Monoclinic Ra4Sr2Se3S3 from first principles

Ra4Sr2Se3S3 was derived from Ba2SrS3 (Immm) by replacing Ba by Ra, then replacing 50% of the S by Se in an ordered pattern.

How was it computed?
The geometry is from PBEsol (our DFT code, 540 eV cutoff) under symmetry constraints. Single-point runs followed with the hybrid HSE06 (VASP). Values from the machine-learned potential PET-MAD-S 1.6+D3(BJ) follow a separate relaxation.

Computing times, on virtual CPUs of a shared AMD EPYC server
Method | k-points | One run
PBEsol (our DFT code) | 4×4×4 | 3 min on 1 CPU
r2SCAN (our DFT code) | 4×4×4 | 87 s on 2 CPUs
LMBJ (VASP) | 4×4×4 | not given
HSE06 (VASP) | 2×2×2 | not given
HSE12 (VASP) | 2×2×2 | not given
PET-MAD-S 1.6+D3(BJ) | n/a | under 1 s on 1 CPU
One run is the wall time to compute the 12-atom cell from scratch, at fixed geometry with those k-points, plus any analysis of its bands, orbitals and charges, which differs between methods.

Spin-orbit coupling is left out of the properties listed below, though the crystal holds Ra. The formation energy's elemental references include the S8 molecule.

Where are the atoms?
The crystal is monoclinic, C2 (No. 5), with a = 7.923 Å, b = 13.742 Å, c = 7.917 Å, β = 110.0°. Its sites are Se 2b (0, 0.2483, 1/2), 2b (0, 0.9054, 1/2), 2a (0, 0.0963, 0); S 2a (0, 0.7514, 0), 2a (0, 0.4023, 0), 2b (0, 0.5966, 1/2); Sr 4c (0.254, 0.2501, 0.247); Ra 4c (0.238, 0.5822, 0.249), 4c (0.253, 0.9175, 0.245).

What does the calculation predict?
Property | PBEsol | HSE06 | PET-MAD-S 1.6+D3(BJ)
Band gap (eV) | 2.08 | 3.09 | n/a
Formation energy (eV/atom) | −1.978 | n/a | −2.306
Volume per atom (Å³) | 33.76 | n/a | 34.31
Mean static permittivity | 15.3 | n/a | n/a

In PBEsol the gap is nearly direct in this ordered cell; the valence edge is mainly Se p and S p; the conduction edge is mainly Ra d and Sr d.

What is known of its stability?
At 0 K, PBEsol finds no imaginary vibration at the zone centre. Its PBEsol energy of mixing from Ra2SrS3 and Ra2SrSe3 in the Immm structure is +6 meV/atom.